Relaxed structures: Ta5Pd2

In Ta5Pd2, one Ta atom in 25 (next to 5 Pd and 9 Ta) was replaced by Sn or Hf. All runs used one cell of 35 atoms, in which the atoms and the lattice relaxed.

Ta5Pd2 (I4/mmm), relaxed in optPBE-vdW (VASP):
{"group": "I4/mmm", "cell": {"a": 3.312, "c": 22.31}, "sites": [["Pd", "4e", 0, 0, 0.2865], ["Ta", "2a", 0, 0, 0], ["Ta", "4e", 0, 0, 0.1498], ["Ta", "4e", 0, 0, 0.4258]]}

Ta5Pd2 (I4/mmm), relaxed in HSE06 (our DFT code):
{"group": "I4/mmm", "cell": {"a": 3.274, "c": 22.331}, "sites": [["Pd", "4e", 0, 0, 0.2863], ["Ta", "2a", 0, 0, 0], ["Ta", "4e", 0, 0, 0.1509], ["Ta", "4e", 0, 0, 0.4256]]}

Sn substituting for Ta (next to 5 Pd and 9 Ta) in Ta5Pd2 (I4/mmm), 1 in 25, relaxed in r2SCAN (our DFT code):
{"group": "I4", "cell": {"a": 7.383, "c": 22.019}, "sites": [["Pd", "2a", 0, 0, 0.3145], ["Pd", "2a", 0, 0, 0.887], ["Pd", "8c", 0.1005, 0.3005, 0.3865], ["Pd", "8c", 0.1024, 0.308, 0.8145], ["Sn", "2a", 0, 0, 0.7526], ["Ta", "2a", 0, 0, 0.0252], ["Ta", "2a", 0, 0, 0.1741], ["Ta", "2a", 0, 0, 0.4485], ["Ta", "2a", 0, 0, 0.5989], ["Ta", "8c", 0.0993, 0.3012, 0.9493], ["Ta", "8c", 0.1007, 0.3002, 0.5261], ["Ta", "8c", 0.1011, 0.3069, 0.6732], ["Ta", "8c", 0.1012, 0.2986, 0.2507], ["Ta", "8c", 0.1023, 0.2988, 0.0995]]}

Sn substituting for Ta (next to 5 Pd and 9 Ta) in Ta5Pd2 (I4/mmm), 1 in 25, relaxed in PBEsol (our DFT code):
{"group": "I4", "cell": {"a": 7.346, "c": 21.814}, "sites": [["Pd", "2a", 0, 0, 0.3148], ["Pd", "2a", 0, 0, 0.8868], ["Pd", "8c", 0.101, 0.3002, 0.3862], ["Pd", "8c", 0.1023, 0.3085, 0.8149], ["Sn", "2a", 0, 0, 0.7534], ["Ta", "2a", 0, 0, 0.0252], ["Ta", "2a", 0, 0, 0.1742], ["Ta", "2a", 0, 0, 0.4484], ["Ta", "2a", 0, 0, 0.5988], ["Ta", "8c", 0.0993, 0.3013, 0.9491], ["Ta", "8c", 0.1007, 0.3003, 0.526], ["Ta", "8c", 0.1007, 0.3064, 0.6733], ["Ta", "8c", 0.1015, 0.2986, 0.2506], ["Ta", "8c", 0.1025, 0.2988, 0.0995]]}

Sn substituting for Ta (next to 5 Pd and 9 Ta) in Ta5Pd2 (I4/mmm), 1 in 25, relaxed in optPBE-vdW (VASP):
{"group": "I4", "cell": {"a": 7.446, "c": 22.164}, "sites": [["Pd", "2a", 0, 0, 0.3144], ["Pd", "2a", 0, 0, 0.8874], ["Pd", "8c", 0.1009, 0.3004, 0.3868], ["Pd", "8c", 0.1024, 0.3085, 0.8143], ["Sn", "2a", 0, 0, 0.7526], ["Ta", "2a", 0, 0, 0.0253], ["Ta", "2a", 0, 0, 0.174], ["Ta", "2a", 0, 0, 0.4492], ["Ta", "2a", 0, 0, 0.5988], ["Ta", "8c", 0.0994, 0.3014, 0.95], ["Ta", "8c", 0.1006, 0.3002, 0.5261], ["Ta", "8c", 0.1009, 0.3069, 0.6731], ["Ta", "8c", 0.101, 0.2983, 0.2498], ["Ta", "8c", 0.1023, 0.2989, 0.0995]]}

Sn substituting for Ta (next to 5 Pd and 9 Ta) in Ta5Pd2 (I4/mmm), 1 in 25, relaxed in HSE06 (our DFT code):
{"group": "I4", "cell": {"a": 7.381, "c": 22.045}, "sites": [["Pd", "2a", 0, 0, 0.3145], ["Pd", "2a", 0, 0, 0.8872], ["Pd", "8c", 0.0998, 0.3006, 0.3866], ["Pd", "8c", 0.1022, 0.307, 0.8143], ["Sn", "2a", 0, 0, 0.7526], ["Ta", "2a", 0, 0, 0.0253], ["Ta", "2a", 0, 0, 0.174], ["Ta", "2a", 0, 0, 0.4482], ["Ta", "2a", 0, 0, 0.5988], ["Ta", "8c", 0.0992, 0.3014, 0.949], ["Ta", "8c", 0.1008, 0.2986, 0.251], ["Ta", "8c", 0.1009, 0.3002, 0.5263], ["Ta", "8c", 0.1014, 0.3081, 0.673], ["Ta", "8c", 0.1021, 0.2986, 0.0996]]}

Hf substituting for Ta (next to 5 Pd and 9 Ta) in Ta5Pd2 (I4/mmm), 1 in 25, relaxed in r2SCAN (our DFT code):
{"group": "I4", "cell": {"a": 7.356, "c": 22.213}, "sites": [["Hf", "2a", 0, 0, 0.7548], ["Pd", "2a", 0, 0, 0.3138], ["Pd", "2a", 0, 0, 0.8869], ["Pd", "8c", 0.1015, 0.3072, 0.8142], ["Pd", "8c", 0.1034, 0.2987, 0.3868], ["Ta", "2a", 0, 0, 0.0256], ["Ta", "2a", 0, 0, 0.1737], ["Ta", "2a", 0, 0, 0.4494], ["Ta", "2a", 0, 0, 0.5996], ["Ta", "8c", 0.0994, 0.301, 0.9497], ["Ta", "8c", 0.1003, 0.2995, 0.25], ["Ta", "8c", 0.1006, 0.2997, 0.0994], ["Ta", "8c", 0.1007, 0.2999, 0.5258], ["Ta", "8c", 0.1008, 0.3031, 0.6733]]}

Hf substituting for Ta (next to 5 Pd and 9 Ta) in Ta5Pd2 (I4/mmm), 1 in 25, relaxed in PBEsol (our DFT code):
{"group": "I4", "cell": {"a": 7.324, "c": 21.963}, "sites": [["Hf", "2a", 0, 0, 0.7546], ["Pd", "2a", 0, 0, 0.3141], ["Pd", "2a", 0, 0, 0.8866], ["Pd", "8c", 0.1013, 0.307, 0.8146], ["Pd", "8c", 0.1033, 0.2987, 0.3864], ["Ta", "2a", 0, 0, 0.0255], ["Ta", "2a", 0, 0, 0.1739], ["Ta", "2a", 0, 0, 0.4493], ["Ta", "2a", 0, 0, 0.5996], ["Ta", "8c", 0.0994, 0.301, 0.9495], ["Ta", "8c", 0.1005, 0.2995, 0.2501], ["Ta", "8c", 0.1006, 0.2998, 0.0995], ["Ta", "8c", 0.1006, 0.3, 0.5257], ["Ta", "8c", 0.1006, 0.303, 0.6734]]}

Hf substituting for Ta (next to 5 Pd and 9 Ta) in Ta5Pd2 (I4/mmm), 1 in 25, relaxed in optPBE-vdW (VASP):
{"group": "I4", "cell": {"a": 7.417, "c": 22.348}, "sites": [["Hf", "2a", 0, 0, 0.7544], ["Pd", "2a", 0, 0, 0.3135], ["Pd", "2a", 0, 0, 0.8871], ["Pd", "8c", 0.1014, 0.3066, 0.8139], ["Pd", "8c", 0.1031, 0.2989, 0.387], ["Ta", "2a", 0, 0, 0.0257], ["Ta", "2a", 0, 0, 0.1736], ["Ta", "2a", 0, 0, 0.4502], ["Ta", "2a", 0, 0, 0.5996], ["Ta", "8c", 0.0995, 0.301, 0.9504], ["Ta", "8c", 0.1003, 0.2995, 0.2491], ["Ta", "8c", 0.1005, 0.2998, 0.0994], ["Ta", "8c", 0.1006, 0.3028, 0.6732], ["Ta", "8c", 0.1006, 0.3, 0.5258]]}

Hf substituting for Ta (next to 5 Pd and 9 Ta) in Ta5Pd2 (I4/mmm), 1 in 25, relaxed in HSE06 (our DFT code):
{"group": "I4", "cell": {"a": 7.34, "c": 22.345}, "sites": [["Hf", "2a", 0, 0, 0.7554], ["Pd", "2a", 0, 0, 0.3137], ["Pd", "2a", 0, 0, 0.8871], ["Pd", "8c", 0.1017, 0.3072, 0.8142], ["Pd", "8c", 0.1032, 0.2988, 0.3869], ["Ta", "2a", 0, 0, 0.0256], ["Ta", "2a", 0, 0, 0.1737], ["Ta", "2a", 0, 0, 0.4492], ["Ta", "2a", 0, 0, 0.5995], ["Ta", "8c", 0.0995, 0.301, 0.9494], ["Ta", "8c", 0.0999, 0.2995, 0.2502], ["Ta", "8c", 0.1006, 0.2997, 0.0993], ["Ta", "8c", 0.101, 0.3002, 0.5257], ["Ta", "8c", 0.101, 0.3035, 0.6733]]}
